Relaxed structures: YNiF5

Films of YNiF5 were cut with (100) or (110) faces. Each has the bulk's composition, and bare surfaces. Indices refer to the conventional cell of the ordered crystal (C2/c). The in-plane lattice was held at the bulk's, and all atoms relaxed.

YNiF5 (C2/c), spin-polarized, not the ground state, relaxed in PBEsol:
{"group": "C2/c", "cell": {"a": 8.901, "b": 6.507, "c": 7.479, "beta": 114.66}, "sites": [["F", "4e", 0, 0.1024, 0.25], ["F", "8f", 0.0094, 0.3099, 0.9661], ["F", "8f", 0.2396, 0.0244, 0.6236], ["Ni", "4a", 0, 0, 0], ["Y", "4e", 0, 0.4453, 0.25]]}

YNiF5 (C2/c), spin-polarized, not the ground state, relaxed in r2SCAN:
{"group": "C2/c", "cell": {"a": 8.941, "b": 6.526, "c": 7.503, "beta": 114.65}, "sites": [["F", "4e", 0, 0.1011, 0.25], ["F", "8f", 0.0105, 0.3096, 0.9657], ["F", "8f", 0.2393, 0.0262, 0.624], ["Ni", "4a", 0, 0, 0], ["Y", "4e", 0, 0.4448, 0.25]]}

YNiF5 (C2/c), spin-polarized, not the ground state, relaxed in r2SCAN+rVV10:
{"group": "C2/c", "cell": {"a": 8.918, "b": 6.502, "c": 7.476, "beta": 114.62}, "sites": [["F", "4e", 0, 0.1004, 0.25], ["F", "8f", 0.0118, 0.3094, 0.966], ["F", "8f", 0.2391, 0.028, 0.6246], ["Ni", "4a", 0, 0, 0], ["Y", "4e", 0, 0.4444, 0.25]]}

The (100) surface of YNiF5 (C2/c), 8.1 Å film, spin-polarized, not the ground state, relaxed in HSE06:
28
Lattice="7.5286 0 0 0 6.5615 0 0 0 20.9218" pbc="T T F"
F 6.89 1.542 7.349
F 3.126 5.02 7.349
F 1.844 0.922 8.003
F 5.608 5.64 8.003
F 4.08 2.43 8.207
F 0.316 4.131 8.207
Ni 6.071 2.832 8.525
Ni 2.307 3.729 8.525
Y 3.794 0.18 8.674
Y 0.029 6.382 8.674
F 5.86 1.097 9.509
F 2.096 5.465 9.509
F 1.91 2.719 10.11
F 5.674 3.842 10.11
F 3.698 0.562 10.812
F 7.463 6 10.812
F 7.276 2.184 11.413
F 3.512 4.377 11.413
Y 1.815 3.101 12.248
Y 5.579 3.46 12.248
Ni 7.066 0.449 12.397
Ni 3.301 6.113 12.397
F 1.528 0.85 12.715
F 5.292 5.711 12.715
F 3.764 2.359 12.918
F 0 4.203 12.918
F 6.247 1.739 13.573
F 2.482 4.823 13.573

The (100) surface of YNiF5 (C2/c), 8.1 Å film, spin-polarized, not the ground state, relaxed in PBEsol:
28
Lattice="7.4787 0 0 0 6.507 0 0 0 20.9218" pbc="T T F"
F 6.88 1.552 7.383
F 3.141 4.955 7.383
F 1.88 0.901 7.982
F 5.62 5.606 7.982
F 4.086 2.414 8.254
F 0.347 4.093 8.254
Ni 6.057 2.802 8.569
Ni 2.318 3.705 8.569
Y 3.813 0.171 8.687
Y 0.074 6.336 8.687
F 5.849 1.078 9.539
F 2.109 5.429 9.539
F 1.868 2.662 10.104
F 5.607 3.845 10.104
F 3.703 0.592 10.818
F 7.442 5.915 10.818
F 7.201 2.175 11.383
F 3.462 4.332 11.383
Y 1.758 3.083 12.235
Y 5.497 3.424 12.235
Ni 6.993 0.452 12.353
Ni 3.253 6.055 12.353
F 1.485 0.84 12.668
F 5.224 5.667 12.668
F 3.69 2.352 12.94
F 7.43 4.155 12.94
F 6.17 1.702 13.539
F 2.43 4.805 13.539

The (100) surface of YNiF5 (C2/c), 8.1 Å film, spin-polarized, not the ground state, relaxed in r2SCAN:
28
Lattice="7.5033 0 0 0 6.5263 0 0 0 20.9218" pbc="T T F"
F 6.879 1.546 7.36
F 3.127 4.98 7.36
F 1.883 0.939 7.991
F 5.635 5.587 7.991
F 4.096 2.443 8.254
F 0.344 4.084 8.254
Ni 6.09 2.837 8.551
Ni 2.338 3.689 8.551
Y 3.826 0.175 8.679
Y 0.074 6.351 8.679
F 5.87 1.089 9.526
F 2.118 5.437 9.526
F 1.886 2.668 10.107
F 5.638 3.858 10.107
F 3.703 0.595 10.814
F 7.455 5.931 10.814
F 7.223 2.174 11.395
F 3.471 4.353 11.395
Y 1.763 3.088 12.242
Y 5.515 3.438 12.242
Ni 7.003 0.426 12.371
Ni 3.251 6.1 12.371
F 1.493 0.82 12.668
F 5.245 5.706 12.668
F 3.706 2.324 12.931
F 7.458 4.202 12.931
F 6.214 1.717 13.561
F 2.462 4.81 13.561

The (100) surface of YNiF5 (C2/c), 8.1 Å film, spin-polarized, not the ground state, relaxed in r2SCAN+rVV10:
28
Lattice="7.476 0 0 0 6.5023 0 0 0 20.9218" pbc="T T F"
F 6.856 1.543 7.366
F 3.118 4.959 7.366
F 1.893 0.95 7.996
F 5.631 5.552 7.996
F 4.087 2.443 8.274
F 0.349 4.059 8.274
Ni 6.078 2.842 8.561
Ni 2.34 3.66 8.561
Y 3.829 0.169 8.685
Y 0.091 6.333 8.685
F 5.861 1.084 9.531
F 2.123 5.418 9.531
F 1.871 2.638 10.11
F 5.609 3.864 10.11
F 3.698 0.613 10.811
F 7.436 5.889 10.811
F 7.184 2.167 11.391
F 3.446 4.335 11.391
Y 1.74 3.082 12.237
Y 5.478 3.42 12.237
Ni 6.966 0.409 12.361
Ni 3.228 6.094 12.361
F 1.482 0.808 12.648
F 5.22 5.694 12.648
F 3.676 2.301 12.926
F 7.414 4.201 12.926
F 6.189 1.708 13.556
F 2.451 4.794 13.556

The (110) surface of YNiF5 (C2/c), 10.1 Å film, spin-polarized, not the ground state, relaxed in HSE06:
28
Lattice="7.5286 0.0006 0 -1.8689 5.2277 0 0 0 22.5853" pbc="T T F"
F 0.116 4.927 7.139
F 0.686 2.098 7.164
F 3.706 3.231 7.166
F 4.6 0.631 7.922
Y 2.643 1.568 7.948
Ni -0.162 3.431 8.262
Ni 3.56 4.325 8.757
F 1.714 3.506 9.019
F 5.657 4.556 9.155
F -0.461 2.192 9.702
F 3.91 2.554 9.843
F 2.127 0.681 10.077
F 5.326 0.026 10.509
Y -0.039 0.569 10.968
Y 3.778 1.298 11.617
F 5.941 1.842 12.076
F 1.612 1.186 12.508
F 5.488 4.542 12.742
F 2.331 4.903 12.883
F 3.742 2.54 13.431
F 0.156 3.589 13.567
Ni 5.839 2.771 13.828
Ni 2.032 3.664 14.324
Y 1.096 0.3 14.638
F 6.667 1.237 14.663
F 1.753 2.168 15.447
F 5.692 3.865 15.419
F 1.184 4.997 15.421

The (110) surface of YNiF5 (C2/c), 10.1 Å film, spin-polarized, not the ground state, relaxed in PBEsol:
28
Lattice="7.4787 0 0 -1.857 5.1908 0 0 0 22.5853" pbc="T T F"
F 0.16 4.897 7.134
F 0.725 2.099 7.215
F 3.706 3.212 7.179
F 4.625 0.609 7.934
Y 2.675 1.55 7.995
Ni -0.102 3.444 8.296
Ni 3.561 4.273 8.781
F 1.734 3.484 9.084
F 5.616 4.543 9.132
F -0.446 2.22 9.722
F 3.928 2.513 9.847
F 2.124 0.665 10.089
F 5.292 0.012 10.524
Y -0.039 0.574 10.947
Y 3.753 1.28 11.639
F 5.901 1.842 12.062
F 1.59 1.188 12.497
F 5.408 4.531 12.738
F 2.303 4.825 12.863
F 3.72 2.502 13.454
F 0.123 3.561 13.502
Ni 5.775 2.772 13.804
Ni 1.959 3.601 14.29
Y 1.039 0.304 14.59
F 6.567 1.245 14.651
F 5.629 3.832 15.406
F 1.132 4.946 15.37
F 1.697 2.148 15.451

The (110) surface of YNiF5 (C2/c), 10.1 Å film, spin-polarized, not the ground state, relaxed in r2SCAN:
28
Lattice="7.5033 -0.0008 0 -1.8636 5.2118 0 0 0 22.5853" pbc="T T F"
F 0.142 4.905 7.133
F 0.667 2.084 7.211
F 3.693 3.237 7.163
F 4.613 0.639 7.937
Y 2.644 1.565 7.961
Ni -0.163 3.44 8.288
Ni 3.555 4.309 8.764
F 1.708 3.51 9.047
F 5.645 4.552 9.126
F -0.475 2.209 9.727
F 3.919 2.554 9.838
F 2.124 0.675 10.077
F 5.307 0.02 10.51
Y -0.038 0.564 10.964
Y 3.764 1.297 11.622
F 5.922 1.84 12.075
F 1.602 1.186 12.509
F 5.447 4.518 12.747
F 2.337 4.863 12.859
F 3.72 2.52 13.459
F 0.155 3.563 13.538
Ni 5.811 2.763 13.821
Ni 2.026 3.633 14.297
Y 1.082 0.296 14.624
F 6.616 1.221 14.649
F 5.673 3.835 15.422
F 1.196 4.989 15.374
F 1.721 2.168 15.452

The (110) surface of YNiF5 (C2/c), 10.1 Å film, spin-polarized, not the ground state, relaxed in r2SCAN+rVV10:
28
Lattice="7.476 -0.0005 0 -1.8566 5.1964 0 0 0 22.5853" pbc="T T F"
F 0.147 4.889 7.138
F 0.654 2.074 7.226
F 3.676 3.233 7.169
F 4.603 0.647 7.951
Y 2.631 1.562 7.971
Ni -0.176 3.432 8.297
Ni 3.541 4.297 8.772
F 1.694 3.499 9.065
F 5.629 4.542 9.123
F -0.491 2.198 9.728
F 3.911 2.55 9.841
F 2.119 0.668 10.08
F 5.285 0.012 10.518
Y -0.038 0.56 10.965
Y 3.75 1.296 11.62
F 5.903 1.843 12.067
F 1.594 1.187 12.505
F 5.421 4.501 12.745
F 2.347 4.854 12.858
F 3.703 2.51 13.462
F 0.162 3.553 13.52
Ni 5.791 2.755 13.813
Ni 2.031 3.62 14.288
Y 1.082 0.294 14.614
F 6.586 1.208 14.634
F 1.709 2.164 15.448
F 5.656 3.818 15.416
F 1.202 4.978 15.36
